Relaxed structures: Li2MnF4

One point defect at a time was put into Li2MnF4: Mn-on-Li antisite; F vacancy (4-fold site); Mn vacancy. The perfect cell has 28 atoms. Its lattice was held, and the atoms relaxed.

A neutral Mn-on-Li antisite in Li2MnF4 (Cmmm), 28-atom cell, spin-polarized, relaxed in PBEsol (VASP):
28
Lattice="-0.0001 0.0001 6.3462 3.1903 4.7696 -3.1731 -7.1482 4.7811 -3.1733" pbc="T T T"
F -3.788 5.928 -3.174
Li -1.907 6.267 -3.174
Li -4.095 7.761 -3.175
F -2.187 8.108 -3.174
F -6.327 5.957 -1.856
F -2.873 3.647 -1.612
F 2.3 3.639 -1.588
Mn 0.605 4.773 -1.588
F -1.055 5.883 -1.588
Mn -4.578 4.787 -1.475
F -1.865 1.276 -0.001
Li -0.127 1.811 -0.001
Li -2.215 3.207 -0.001
F -0.297 3.621 -0.001
F -3.544 6.08 -0.001
Li -1.736 6.524 -0.001
Li -3.952 7.976 -0.001
Mn -4.578 4.787 1.472
F -2.873 3.647 1.609
F 2.3 3.639 1.585
Mn 0.605 4.773 1.585
F -1.055 5.883 1.585
F -6.327 5.957 1.853
F -1.723 1.2 3.172
Mn 0.512 1.383 3.172
Li -2.098 3.129 3.172
F -0.173 3.518 3.172
F -5.331 3.622 3.172

A neutral F vacancy (4-fold site) in Li2MnF4 (Cmmm), 28-atom cell, spin-polarized, relaxed in PBEsol (VASP):
{"group": "Fmm2", "cell": {"a": 6.346, "b": 17.2, "c": 11.476}, "sites": [["F", "4a", 0, 0, 0.1253], ["F", "4a", 0, 0, 0.3857], ["F", "4a", 0, 0, 0.8864], ["F", "8c", 0, 0.2487, 0.3705], ["F", "8c", 0, 0.2499, 0.1295], ["F", "16e", 0.249, 0.1325, 0.0029], ["F", "16e", 0.2491, 0.1158, 0.7512], ["Li", "8c", 0, 0.0769, 0.0043], ["Li", "8c", 0, 0.0818, 0.4888], ["Li", "8c", 0, 0.1703, 0.2477], ["Li", "8c", 0, 0.171, 0.7496], ["Mn", "8b", 0.25, 0.25, 0.0001], ["Mn", "8d", 0.2331, 0, 0.7466]]}

A neutral Mn vacancy in Li2MnF4 (Cmmm), 28-atom cell, spin-polarized, relaxed in PBEsol (VASP):
{"group": "C2/m", "cell": {"a": 11.476, "b": 6.346, "c": 10.338, "beta": 123.71}, "sites": [["F", "4i", 0.1073, 0, 0.2219], ["F", "4i", 0.1137, 0.5, 0.2225], ["F", "4i", 0.1203, 0, 0.7392], ["F", "4i", 0.1363, 0.5, 0.7686], ["F", "8j", 0.1196, 0.2501, 0.9999], ["F", "8j", 0.1247, 0.1986, 0.4995], ["Li", "8j", 0.1703, 0.25, 0.8413], ["Li", "8j", 0.173, 0.2497, 0.3444], ["Mn", "2a", 0, 0, 0], ["Mn", "2b", 0, 0.5, 0], ["Mn", "2c", 0, 0, 0.5]]}
